Relaxed structures: In

Superlattices of In and Sn were built with (0001) interfaces. Each has n planes of In and then n of Sn, and n was varied. Each stands free: its atoms and lattice relaxed, so the two kinds of layer share one in-plane lattice. The two pure crystals are given unstrained, in the same structure.

In (P63/mmc), relaxed in TPSS (VASP) (doubtful: the k-mesh, or the interpolation on it, may be too coarse):
{"group": "P6_3/mmc", "cell": {"a": 3.38, "c": 5.336}, "sites": [["In", "2d", "1/3", "2/3", 0.75]]}

InSn (P-6m2), 1 + 1 superlattice, relaxed in r2SCAN (our DFT code) (doubtful: the k-mesh, or the interpolation on it, may be too coarse):
{"group": "P-6m2", "cell": {"a": 3.322, "c": 5.589}, "sites": [["In", "1e", "2/3", "1/3", 0], ["Sn", "1b", 0, 0, 0.5]]}

InSn (P-6m2), 1 + 1 superlattice, relaxed in PBEsol (our DFT code) (doubtful: the k-mesh, or the interpolation on it, may be too coarse):
{"group": "P-6m2", "cell": {"a": 3.296, "c": 5.519}, "sites": [["In", "1e", "2/3", "1/3", 0], ["Sn", "1b", 0, 0, 0.5]]}

InSn (P-6m2), 1 + 1 superlattice, relaxed in LDA (GPAW) (doubtful: the k-mesh, or the interpolation on it, may be too coarse):
{"group": "P-6m2", "cell": {"a": 3.254, "c": 5.456}, "sites": [["In", "1e", "2/3", "1/3", 0], ["Sn", "1b", 0, 0, 0.5]]}

InSn (P-6m2), 1 + 1 superlattice, relaxed in TPSS (VASP) (doubtful: the k-mesh, or the interpolation on it, may be too coarse):
{"group": "P-6m2", "cell": {"a": 3.323, "c": 5.559}, "sites": [["In", "1e", "2/3", "1/3", 0], ["Sn", "1b", 0, 0, 0.5]]}

InSn (P-6m2), 1 + 1 superlattice, relaxed in HSE06 (our DFT code) (doubtful: the k-mesh, or the interpolation on it, may be too coarse):
{"group": "P-6m2", "cell": {"a": 3.258, "c": 5.89}, "sites": [["In", "1e", "2/3", "1/3", 0], ["Sn", "1b", 0, 0, 0.5]]}

InSn (P-3m1), 2 + 2 superlattice, unstable to distortion according to a learned potential, relaxed in r2SCAN (our DFT code) (doubtful: the k-mesh, or the interpolation on it, may be too coarse):
{"group": "P-3m1", "cell": {"a": 3.366, "c": 10.92}, "sites": [["In", "2d", "1/3", "2/3", 0.1241], ["Sn", "2d", "1/3", "2/3", 0.6257]]}

InSn (P-3m1), 2 + 2 superlattice, unstable to distortion according to a learned potential, relaxed in PBEsol (our DFT code) (doubtful: the k-mesh, or the interpolation on it, may be too coarse):
{"group": "P-3m1", "cell": {"a": 3.339, "c": 10.784}, "sites": [["In", "2d", "1/3", "2/3", 0.124], ["Sn", "2d", "1/3", "2/3", 0.6259]]}

InSn (P-3m1), 2 + 2 superlattice, unstable to distortion according to a learned potential, relaxed in HSE06 (our DFT code) (doubtful: the k-mesh, or the interpolation on it, may be too coarse):
{"group": "P-3m1", "cell": {"a": 3.382, "c": 10.865}, "sites": [["In", "2d", "1/3", "2/3", 0.1272], ["Sn", "2d", "1/3", "2/3", 0.6224]]}

InSn (P-3m1), 2 + 2 superlattice, unstable to distortion according to a learned potential, relaxed in LDA (SIESTA) (doubtful: the k-mesh, or the interpolation on it, may be too coarse):
{"group": "P-3m1", "cell": {"a": 3.316, "c": 10.69}, "sites": [["In", "2d", "1/3", "2/3", 0.1226], ["Sn", "2d", "1/3", "2/3", 0.6279]]}

InSn (P-6m2), 3 + 3 superlattice, relaxed in r2SCAN (our DFT code) (doubtful: the k-mesh, or the interpolation on it, may be too coarse):
{"group": "P-6m2", "cell": {"a": 3.293, "c": 17.149}, "sites": [["In", "1b", 0, 0, 0.5], ["In", "2i", "2/3", "1/3", 0.3312], ["Sn", "1e", "2/3", "1/3", 0], ["Sn", "2g", 0, 0, 0.1656]]}

InSn (P-6m2), 3 + 3 superlattice, relaxed in PBEsol (our DFT code) (doubtful: the k-mesh, or the interpolation on it, may be too coarse):
{"group": "P-6m2", "cell": {"a": 3.277, "c": 16.789}, "sites": [["In", "1b", 0, 0, 0.5], ["In", "2i", "2/3", "1/3", 0.3325], ["Sn", "1e", "2/3", "1/3", 0], ["Sn", "2g", 0, 0, 0.1663]]}

InSn (P-6m2), 3 + 3 superlattice, relaxed in HSE06 (our DFT code) (doubtful: the k-mesh, or the interpolation on it, may be too coarse):
{"group": "P-6m2", "cell": {"a": 3.32, "c": 16.855}, "sites": [["In", "1b", 0, 0, 0.5], ["In", "2i", "2/3", "1/3", 0.3351], ["Sn", "1e", "2/3", "1/3", 0], ["Sn", "2g", 0, 0, 0.1649]]}

InSn (P-6m2), 3 + 3 superlattice, relaxed in LDA (SIESTA) (doubtful: the k-mesh, or the interpolation on it, may be too coarse):
{"group": "P-6m2", "cell": {"a": 3.247, "c": 16.735}, "sites": [["In", "1b", 0, 0, 0.5], ["In", "2i", "2/3", "1/3", 0.3343], ["Sn", "1e", "2/3", "1/3", 0], ["Sn", "2g", 0, 0, 0.1685]]}

InSn (P-3m1), 4 + 4 superlattice, relaxed in r2SCAN (our DFT code) (doubtful: the k-mesh, or the interpolation on it, may be too coarse):
{"group": "P-3m1", "cell": {"a": 3.353, "c": 21.918}, "sites": [["In", "2d", "1/3", "2/3", 0.4383], ["In", "2d", "1/3", "2/3", 0.6848], ["Sn", "2d", "1/3", "2/3", 0.19], ["Sn", "2d", "1/3", "2/3", 0.937]]}

InSn (P-3m1), 4 + 4 superlattice, relaxed in PBEsol (our DFT code) (doubtful: the k-mesh, or the interpolation on it, may be too coarse):
{"group": "P-3m1", "cell": {"a": 3.327, "c": 21.648}, "sites": [["In", "2d", "1/3", "2/3", 0.4381], ["In", "2d", "1/3", "2/3", 0.6852], ["Sn", "2d", "1/3", "2/3", 0.1898], ["Sn", "2d", "1/3", "2/3", 0.9369]]}

InSn (P-3m1), 4 + 4 superlattice, relaxed in HSE06 (our DFT code) (doubtful: the k-mesh, or the interpolation on it, may be too coarse):
{"group": "P-3m1", "cell": {"a": 3.361, "c": 21.98}, "sites": [["In", "2d", "1/3", "2/3", 0.4372], ["In", "2d", "1/3", "2/3", 0.6881], ["Sn", "2d", "1/3", "2/3", 0.1857], ["Sn", "2d", "1/3", "2/3", 0.9368]]}

InSn (P-3m1), 4 + 4 superlattice, relaxed in LDA (SIESTA) (doubtful: the k-mesh, or the interpolation on it, may be too coarse):
{"group": "P-3m1", "cell": {"a": 3.299, "c": 21.549}, "sites": [["In", "2d", "1/3", "2/3", 0.4391], ["In", "2d", "1/3", "2/3", 0.6828], ["Sn", "2d", "1/3", "2/3", 0.1923], ["Sn", "2d", "1/3", "2/3", 0.9362]]}

Sn (P63/mmc), relaxed in HSE06 (our DFT code) (doubtful: the k-mesh, or the interpolation on it, may be too coarse):
{"group": "P6_3/mmc", "cell": {"a": 3.335, "c": 5.581}, "sites": [["Sn", "2d", "1/3", "2/3", 0.75]]}
